Relaxed structures: ScInGaN3

In ScInGaN3, one Ga atom in 4 (site 1 of 2) was replaced by Al, Cd or Sn. All runs used one cell of 24 atoms, in which the atoms and the lattice relaxed.

ScInGaN3 (C2/m), relaxed in r2SCAN+D3(BJ)-ATM:
{"group": "C2/m", "cell": {"a": 16.352, "b": 3.174, "c": 5.408, "beta": 109.24}, "sites": [["Ga", "2a", 0, 0, 0], ["Ga", "2d", 0, 0.5, 0.5], ["In", "4i", 0.1644, 0.5, 0.0011], ["N", "4i", 0.0746, 0, 0.7452], ["N", "4i", 0.0771, 0.5, 0.2506], ["N", "4i", 0.2474, 0.5, 0.7358], ["Sc", "4i", 0.1623, 0, 0.4959]]}

Al substituting for Ga (site 1 of 2) in ScInGaN3 (C2/m), 1 in 4, relaxed in r2SCAN:
24
Lattice="-1.8021 -3.1677 5.0993 1.802 -3.168 -5.0995 8.185 1.584 0.0268" pbc="T T T"
N 8.328 -1.583 -3.792
N 5.473 -3.164 -3.732
Sc 3.566 -3.167 -2.562
Ga 0.901 -1.584 -2.55
Sc 6.436 -1.584 -2.505
N 1.676 -3.167 -1.299
N 4.526 -1.58 -1.337
N 7.383 -3.199 -1.229
N 7.384 0.031 -1.23
In 2.687 -4.754 0.014
Ga 0 -3.168 0
In 5.496 -3.171 0.013
In 2.689 -1.581 0.014
Al 0 0 0
In 5.497 0.003 0.013
N 0.801 -4.783 1.256
N 0.802 -1.552 1.256
N 6.508 -1.585 1.325
N 3.659 -3.172 1.364
Sc 1.749 -3.168 2.531
Ga -0.901 -1.584 2.55
Sc 4.619 -1.584 2.589
N -0.143 -3.169 3.819
N 2.712 -1.588 3.758

Al substituting for Ga (site 1 of 2) in ScInGaN3 (C2/m), 1 in 4, relaxed in PBEsol:
24
Lattice="-1.7997 -3.1607 5.0804 1.7996 -3.161 -5.0806 8.1688 1.5805 0.0249" pbc="T T T"
N 8.313 -1.58 -3.778
N 5.464 -3.157 -3.708
Sc 3.561 -3.16 -2.554
Ga 0.9 -1.581 -2.54
Sc 6.424 -1.58 -2.494
N 1.672 -3.16 -1.295
N 4.516 -1.576 -1.344
N 7.366 -3.193 -1.23
N 7.366 0.032 -1.231
In 2.685 -4.744 0.016
Ga 0 -3.161 0
In 5.481 -3.164 0.009
In 2.687 -1.577 0.016
Al 0 0 0
In 5.483 0.003 0.009
N 0.803 -4.773 1.256
N 6.496 -1.581 1.32
N 0.803 -1.548 1.255
N 3.653 -3.165 1.369
Sc 1.745 -3.161 2.519
Ga -0.9 -1.58 2.54
Sc 4.608 -1.581 2.579
N 2.705 -1.585 3.733
N -0.144 -3.162 3.803

Al substituting for Ga (site 1 of 2) in ScInGaN3 (C2/m), 1 in 4, relaxed in r2SCAN+D3(BJ)-ATM:
24
Lattice="-1.7989 -3.1597 5.0869 1.7989 -3.1599 -5.0871 8.1668 1.58 0.0254" pbc="T T T"
N 8.31 -1.579 -3.783
N 5.461 -3.156 -3.723
Sc 3.558 -3.159 -2.556
Ga 0.899 -1.58 -2.544
Sc 6.423 -1.58 -2.499
N 1.673 -3.159 -1.297
N 4.516 -1.576 -1.335
N 7.368 -3.191 -1.226
N 7.368 0.031 -1.227
In 2.681 -4.742 0.013
Ga 0 -3.16 0
In 5.483 -3.163 0.012
In 2.683 -1.577 0.013
Al 0 0 0
In 5.485 0.003 0.012
N 0.798 -4.771 1.252
N 6.494 -1.581 1.322
N 0.799 -1.548 1.252
N 3.651 -3.164 1.36
Sc 1.744 -3.16 2.524
Ga -0.899 -1.58 2.543
Sc 4.609 -1.58 2.581
N 2.706 -1.584 3.748
N -0.144 -3.161 3.809

Cd substituting for Ga (site 1 of 2) in ScInGaN3 (C2/m), 1 in 4, relaxed in r2SCAN:
24
Lattice="-1.8199 -3.2198 5.1648 1.8192 -3.219 -5.1645 8.2603 1.6106 0.0256" pbc="T T T"
N 5.471 -3.231 -3.81
N 8.281 -1.617 -3.73
Sc 3.592 -3.217 -2.595
Ga 0.91 -1.61 -2.582
Sc 6.433 -1.611 -2.562
N 7.406 -3.147 -1.358
N 7.405 -0.073 -1.361
N 1.7 -3.221 -1.282
N 4.566 -1.623 -1.333
In 2.713 -4.826 0.01
Ga 0 -3.219 0
In 5.551 -3.217 0.014
In 2.709 -1.611 0.012
Cd 0 0 0
In 5.546 -0.002 0.016
N 6.559 -1.607 1.308
N 0.854 -4.755 1.387
N 3.693 -3.206 1.359
N 0.854 -1.681 1.384
Sc 1.827 -3.217 2.587
Ga -0.91 -1.61 2.582
Sc 4.667 -1.611 2.621
N -0.021 -3.211 3.756
N 2.789 -1.597 3.835

Cd substituting for Ga (site 1 of 2) in ScInGaN3 (C2/m), 1 in 4, relaxed in PBEsol:
24
Lattice="-1.8185 -3.2099 5.1387 1.817 -3.2114 -5.1402 8.2432 1.6073 0.0227" pbc="T T T"
N 5.462 -3.224 -3.782
N 8.266 -1.615 -3.714
Sc 3.583 -3.21 -2.59
Ga 0.908 -1.606 -2.57
Sc 6.415 -1.608 -2.553
N 7.387 -3.141 -1.359
N 7.389 -0.074 -1.357
N 1.696 -3.21 -1.281
N 4.556 -1.618 -1.339
In 2.709 -4.813 0.008
Ga -0.001 -3.211 -0.001
In 5.537 -3.208 0.01
In 2.705 -1.606 0.011
Cd 0 0 0
In 5.533 -0.001 0.013
N 6.546 -1.604 1.302
N 0.853 -4.74 1.378
N 3.686 -3.196 1.361
N 0.854 -1.673 1.38
Sc 1.826 -3.206 2.574
Ga -0.909 -1.605 2.569
Sc 4.658 -1.604 2.612
N -0.025 -3.199 3.735
N 2.779 -1.59 3.803

Cd substituting for Ga (site 1 of 2) in ScInGaN3 (C2/m), 1 in 4, relaxed in r2SCAN+D3(BJ)-ATM:
24
Lattice="-1.8201 -3.2087 5.1515 1.8177 -3.2126 -5.1548 8.2437 1.6083 0.0214" pbc="T T T"
N 5.461 -3.224 -3.806
N 8.265 -1.614 -3.726
Sc 3.584 -3.21 -2.594
Ga 0.909 -1.606 -2.577
Sc 6.42 -1.607 -2.56
N 7.391 -3.141 -1.361
N 7.392 -0.077 -1.357
N 1.697 -3.209 -1.285
N 4.557 -1.618 -1.332
In 2.707 -4.812 0.005
Ga -0.001 -3.211 -0.002
In 5.539 -3.207 0.01
In 2.702 -1.606 0.008
Cd 0 0 0
In 5.534 -0.001 0.014
N 6.544 -1.603 1.303
N 0.849 -4.736 1.375
N 3.684 -3.195 1.35
N 0.85 -1.672 1.38
Sc 1.821 -3.206 2.578
Ga -0.91 -1.604 2.576
Sc 4.657 -1.603 2.612
N -0.024 -3.198 3.744
N 2.78 -1.588 3.824

Sn substituting for Ga (site 1 of 2) in ScInGaN3 (C2/m), 1 in 4, relaxed in r2SCAN:
24
Lattice="-1.8191 -3.1937 5.1763 1.8241 -3.2014 -5.1792 8.3122 1.5923 0.0419" pbc="T T T"
N 5.535 -3.203 -3.783
N 8.387 -1.609 -3.809
Sc 3.656 -3.204 -2.56
Ga 0.912 -1.601 -2.59
Sc 6.497 -1.605 -2.542
N 4.597 -1.603 -1.359
N 1.708 -3.198 -1.308
N 7.484 -3.198 -1.257
N 7.481 -0.013 -1.255
In 2.766 -4.784 0.015
Ga 0.003 -3.198 -0.001
In 5.565 -3.186 0.028
In 2.752 -1.617 0.011
Sn 0 0 0
In 5.551 -0.019 0.024
N 0.836 -4.79 1.293
N 0.833 -1.604 1.296
N 6.609 -1.605 1.347
N 3.72 -3.2 1.397
Sc 1.82 -3.198 2.581
Ga -0.91 -1.597 2.588
Sc 4.661 -1.599 2.599
N -0.07 -3.194 3.847
N 2.782 -1.6 3.822

Sn substituting for Ga (site 1 of 2) in ScInGaN3 (C2/m), 1 in 4, relaxed in PBEsol:
24
Lattice="-1.8235 -3.1941 5.1643 1.8243 -3.1919 -5.1626 8.2917 1.5954 0.0294" pbc="T T T"
N 5.527 -3.192 -3.758
N 8.365 -1.597 -3.806
Sc 3.647 -3.195 -2.551
Ga 0.912 -1.596 -2.581
Sc 6.483 -1.597 -2.542
N 4.582 -1.595 -1.378
N 1.705 -3.194 -1.3
N 7.458 -3.186 -1.271
N 7.457 -0.008 -1.271
In 2.758 -4.776 0.02
Ga 0 -3.193 0.001
In 5.546 -3.177 0.017
In 2.746 -1.613 0.014
Sn 0 0 0
In 5.534 -0.015 0.012
N 0.835 -4.782 1.302
N 0.834 -1.605 1.302
N 6.587 -1.596 1.331
N 3.711 -3.195 1.409
Sc 1.809 -3.194 2.573
Ga -0.912 -1.597 2.582
Sc 4.645 -1.595 2.582
N -0.073 -3.194 3.837
N 2.765 -1.598 3.789

Sn substituting for Ga (site 1 of 2) in ScInGaN3 (C2/m), 1 in 4, relaxed in r2SCAN+D3(BJ)-ATM:
24
Lattice="-1.8145 -3.1838 5.1617 1.8194 -3.1925 -5.1654 8.2906 1.5878 0.0419" pbc="T T T"
N 5.518 -3.193 -3.776
N 8.365 -1.605 -3.796
Sc 3.646 -3.194 -2.555
Ga 0.91 -1.596 -2.583
Sc 6.479 -1.601 -2.535
N 4.587 -1.598 -1.353
N 1.706 -3.188 -1.307
N 7.467 -3.188 -1.254
N 7.464 -0.014 -1.252
In 2.759 -4.77 0.014
Ga 0.002 -3.188 -0.002
In 5.55 -3.176 0.027
In 2.745 -1.612 0.011
Sn 0 0 0
In 5.537 -0.019 0.025
N 0.832 -4.774 1.29
N 0.829 -1.601 1.293
N 6.59 -1.6 1.345
N 3.709 -3.19 1.391
Sc 1.817 -3.188 2.573
Ga -0.907 -1.592 2.581
Sc 4.649 -1.594 2.593
N -0.07 -3.183 3.835
N 2.777 -1.595 3.814
